Relaxed structures: ScTaPt2

Films of ScTaPt2 with (010) faces were cut to different thicknesses. Each has the bulk's composition, and bare surfaces. Indices refer to the conventional cell of the ordered crystal (Amm2). The in-plane lattice was held at the bulk's, and all atoms relaxed.

The (010) surface of ScTaPt2 (Amm2), 4.4 Å film, relaxed in PBEsol (Quantum ESPRESSO):
12
Lattice="4.5343 0 0 0 10.2379 0 0 0 15.9163" pbc="T T F"
Sc 2.267 1.621 6.452
Pt 2.267 4.18 6.493
Pt 0 6.021 6.457
Ta 0 8.603 6.715
Pt 0 0.993 7.958
Ta 0 3.681 7.958
Sc 2.267 6.519 7.958
Pt 2.267 9.384 7.958
Ta 0 8.603 9.201
Pt 2.267 4.18 9.423
Sc 2.267 1.621 9.465
Pt 0 6.021 9.46

The (010) surface of ScTaPt2 (Amm2), 5.8 Å film, relaxed in PBEsol (Quantum ESPRESSO):
16
Lattice="4.5343 0 0 0 10.2379 0 0 0 17.3745" pbc="T T F"
Sc 2.267 1.59 6.379
Pt 0 6.007 6.443
Pt 2.267 4.178 6.554
Ta 0 8.563 6.892
Pt 0 0.986 7.746
Pt 2.267 9.432 7.693
Ta 0 3.655 7.848
Sc 2.267 6.541 7.886
Sc 2.267 1.422 9.489
Ta 0 8.774 9.526
Pt 0 6.105 9.629
Pt 2.267 4.313 9.681
Ta 0 3.444 10.483
Pt 2.267 9.297 10.82
Pt 0 0.888 10.932
Sc 2.267 6.709 10.995

The (010) surface of ScTaPt2 (Amm2), 7.3 Å film, relaxed in PBEsol (Quantum ESPRESSO):
20
Lattice="4.5343 0 0 0 10.2379 0 0 0 18.8327" pbc="T T F"
Pt 0 5.963 6.319
Sc 2.267 1.539 6.372
Pt 2.267 4.13 6.528
Ta 0 8.549 6.857
Pt 0 1.009 7.812
Sc 2.267 6.541 7.792
Ta 0 3.689 7.879
Pt 2.267 9.419 7.855
Sc 2.267 1.592 9.416
Pt 2.267 4.306 9.416
Pt 0 6.045 9.416
Ta 0 8.759 9.416
Pt 0 1.009 11.021
Ta 0 3.689 10.953
Sc 2.267 6.541 11.041
Pt 2.267 9.419 10.978
Ta 0 8.549 11.975
Pt 2.267 4.13 12.305
Sc 2.267 1.539 12.461
Pt 0 5.963 12.514

The (010) surface of ScTaPt2 (Amm2), 8.7 Å film, relaxed in PBEsol (Quantum ESPRESSO):
24
Lattice="4.5343 0 0 0 10.2379 0 0 0 20.2909" pbc="T T F"
Sc 2.267 1.528 6.389
Pt 0 5.961 6.398
Pt 2.267 4.104 6.565
Ta 0 8.579 6.898
Pt 0 0.97 7.81
Sc 2.267 6.526 7.772
Pt 2.267 9.389 7.865
Ta 0 3.682 7.96
Sc 2.267 1.576 9.405
Pt 0 6.084 9.438
Pt 2.267 4.312 9.464
Ta 0 8.716 9.495
Ta 0 3.597 10.796
Pt 2.267 9.43 10.827
Pt 0 0.965 10.853
Sc 2.267 6.695 10.886
Ta 0 8.801 12.331
Pt 2.267 4.27 12.426
Sc 2.267 1.407 12.519
Pt 0 6.088 12.481
Ta 0 3.46 13.393
Pt 2.267 9.223 13.726
Pt 0 0.842 13.893
Sc 2.267 6.646 13.902
